Relaxed structures: AuAg

Films of AuAg with (11-20) faces were cut to different thicknesses. Each has the bulk's composition, and bare surfaces. Indices refer to the conventional cell of the ordered crystal (R-3m). On the cubic axes of the simpler crystal in which Ag and Au aren't told apart, (11-20) is of the type {110}. The in-plane lattice was held at the bulk's, and all atoms relaxed.

AuAg (R-3m), relaxed in PBEsol (VASP):
{"group": "R-3m", "cell": {"a": 2.881, "c": 14.014}, "sites": [["Ag", "3b", 0, 0, 0.5], ["Au", "3a", 0, 0, 0]]}

The (11-20) surface of AuAg (R-3m), 4.3 Å film, relaxed in PBEsol (VASP):
6
Lattice="4.9586 -0.0224 0 -1.6523 4.708 0 0 0 15.8659" pbc="T T F"
Ag 2.479 -0.011 6.535
Au -0.826 2.354 6.553
Au 0 0 7.933
Ag 1.653 2.343 7.933
Ag 2.479 -0.011 9.331
Au -0.826 2.354 9.313

The (11-20) surface of AuAg (R-3m), 5.7 Å film, relaxed in PBEsol (VASP):
8
Lattice="4.9586 -0.0224 0 -1.6523 4.708 0 0 0 17.2988" pbc="T T F"
Ag 2.479 -0.011 6.54
Au -0.826 2.354 6.664
Au 0 0 7.774
Ag 1.653 2.343 7.896
Ag 2.479 -0.011 9.403
Au -0.826 2.354 9.525
Au 0 0 10.635
Ag 1.653 2.343 10.759

The (11-20) surface of AuAg (R-3m), 7.2 Å film, relaxed in PBEsol (VASP):
10
Lattice="4.9586 -0.0224 0 -1.6523 4.708 0 0 0 18.7317" pbc="T T F"
Ag 2.479 -0.011 6.519
Au -0.826 2.354 6.588
Au 0 0 7.857
Ag 1.653 2.343 7.885
Ag 2.479 -0.011 9.366
Au -0.826 2.354 9.366
Ag 1.653 2.343 10.847
Au 0 0 10.874
Au -0.826 2.354 12.144
Ag 2.479 -0.011 12.212

The (11-20) surface of AuAg (R-3m), 8.6 Å film, relaxed in PBEsol (VASP):
12
Lattice="4.9586 -0.0224 0 -1.6523 4.708 0 0 0 20.1647" pbc="T T F"
Ag 2.479 -0.011 6.515
Au -0.826 2.354 6.627
Au 0 0 7.825
Ag 1.653 2.343 7.879
Ag 2.479 -0.011 9.358
Au -0.826 2.354 9.432
Au 0 0 10.733
Ag 1.653 2.343 10.807
Ag 2.479 -0.011 12.286
Au -0.826 2.354 12.34
Au 0 0 13.538
Ag 1.653 2.343 13.65
